Crystal record: In3GaAsBi3 (Pmm2)

This crystal was built from In3GaAsSb3 (Pmm2; itself made from InSb by substitution) by replacing Sb by Bi.

We optimised the atoms and lattice with plane-wave PBEsol in VASP, keeping the symmetry. For comparison we relaxed it with the machine-learned potential PET-OMat-S.

Computing times, on virtual CPUs of a shared server
Method | k-points | One run
PBEsol (VASP) | 8×8×3 | 3.8 min on 2 CPUs
SCAN (VASP) | 8×8×3 | 30 min on 4 CPUs
PET-OMat-S | n/a | under 1 s on 1 CPU
One run is the wall time to compute the 8-atom cell from scratch, at fixed geometry with those k-points, plus any analysis of its bands, orbitals and charges, which differs between methods.

The density of states is a broadened average over interpolated bands, and can be 20% or more from the value at the Fermi level itself.

data_In3GaAsBi3
_symmetry_space_group_name_H-M 'Pmm2'
_symmetry_Int_Tables_number 25
_cell_length_a 4.544
_cell_length_b 4.569
_cell_length_c 13.005
_cell_angle_alpha 90
_cell_angle_beta 90
_cell_angle_gamma 90
loop_
_atom_site_label
_atom_site_fract_x
_atom_site_fract_y
_atom_site_fract_z
Ga1 0 0 0.4828
As1 0.5 0 0.3872
In1 0 0 0.0067
In2 0.5 0.5 0.2765
In3 0.5 0.5 0.7358
Bi1 0 0.5 0.6002
Bi2 0.5 0 0.8704
Bi3 0 0.5 0.1405

At 0 K, PET-OMat-S finds no imaginary vibration in a supercell of 32 atoms. In PBEsol it is unstable against its elements.

Property | Method and value
Formation energy (eV/atom) | PBEsol gives 0.029, PET-OMat-S gives 0.000
Volume per atom (Å³) | PBEsol gives 33.75, PET-OMat-S gives 35.82
Bulk modulus (GPa) | PET-OMat-S gives 34
Density of states at E_F (states/eV per atom) | PBEsol gives 0.12

It has no band gap in PBEsol.